Relaxed structures: YFeAl4

In YFeAl4, one Y atom in 4 was replaced by Ti or Dy. All runs used one cell of 24 atoms, in which the atoms and the lattice relaxed.

YFeAl4 (Pmma), relaxed in SCAN+rVV10 (VASP):
{"group": "Pmma", "cell": {"a": 7.591, "b": 3.962, "c": 6.699}, "sites": [["Al", "2a", 0, 0, 0], ["Al", "2f", 0.25, 0.5, 0.0406], ["Al", "4j", 0.0698, 0.5, 0.6946], ["Fe", "2e", 0.25, 0, 0.8098], ["Y", "2e", 0.25, 0, 0.3831]]}

Ti substituting for Y in YFeAl4 (Pmma), 1 in 4, relaxed in r2SCAN (VASP):
{"group": "Fmm2", "cell": {"a": 7.951, "b": 15.087, "c": 13.188}, "sites": [["Al", "8b", 0.25, 0.25, 0.3945], ["Al", "8c", 0, 0.1215, 0.3776], ["Al", "8c", 0, 0.1238, 0.8705], ["Al", "8d", 0.2417, 0, 0.8514], ["Al", "16e", 0.2442, 0.1577, 0.7224], ["Al", "16e", 0.2484, 0.0895, 0.0293], ["Fe", "4a", 0, 0, 0.4872], ["Fe", "4a", 0, 0, 0.9726], ["Fe", "8c", 0, 0.2463, 0.2801], ["Ti", "4a", 0, 0, 0.6682], ["Y", "4a", 0, 0, 0.1847], ["Y", "8c", 0, 0.2487, 0.0659]]}

Ti substituting for Y in YFeAl4 (Pmma), 1 in 4, relaxed in PBEsol (VASP):
{"group": "Fmm2", "cell": {"a": 7.906, "b": 15.077, "c": 13.166}, "sites": [["Al", "8b", 0.25, 0.25, 0.3954], ["Al", "8c", 0, 0.1213, 0.3775], ["Al", "8c", 0, 0.1241, 0.8709], ["Al", "8d", 0.2415, 0, 0.8505], ["Al", "16e", 0.2443, 0.1575, 0.7216], ["Al", "16e", 0.2479, 0.09, 0.0301], ["Fe", "4a", 0, 0, 0.488], ["Fe", "4a", 0, 0, 0.973], ["Fe", "8c", 0, 0.2462, 0.2794], ["Ti", "4a", 0, 0, 0.6679], ["Y", "4a", 0, 0, 0.1848], ["Y", "8c", 0, 0.249, 0.0661]]}

Ti substituting for Y in YFeAl4 (Pmma), 1 in 4, relaxed in SCAN+rVV10 (VASP):
{"group": "Fmm2", "cell": {"a": 7.875, "b": 15.079, "c": 13.183}, "sites": [["Al", "8b", 0.25, 0.25, 0.3948], ["Al", "8c", 0, 0.1212, 0.3774], ["Al", "8c", 0, 0.1242, 0.8709], ["Al", "8d", 0.2408, 0, 0.8504], ["Al", "16e", 0.2435, 0.1571, 0.722], ["Al", "16e", 0.2483, 0.0898, 0.0299], ["Fe", "4a", 0, 0, 0.487], ["Fe", "4a", 0, 0, 0.9724], ["Fe", "8c", 0, 0.246, 0.2805], ["Ti", "4a", 0, 0, 0.6673], ["Y", "4a", 0, 0, 0.1847], ["Y", "8c", 0, 0.2489, 0.0665]]}
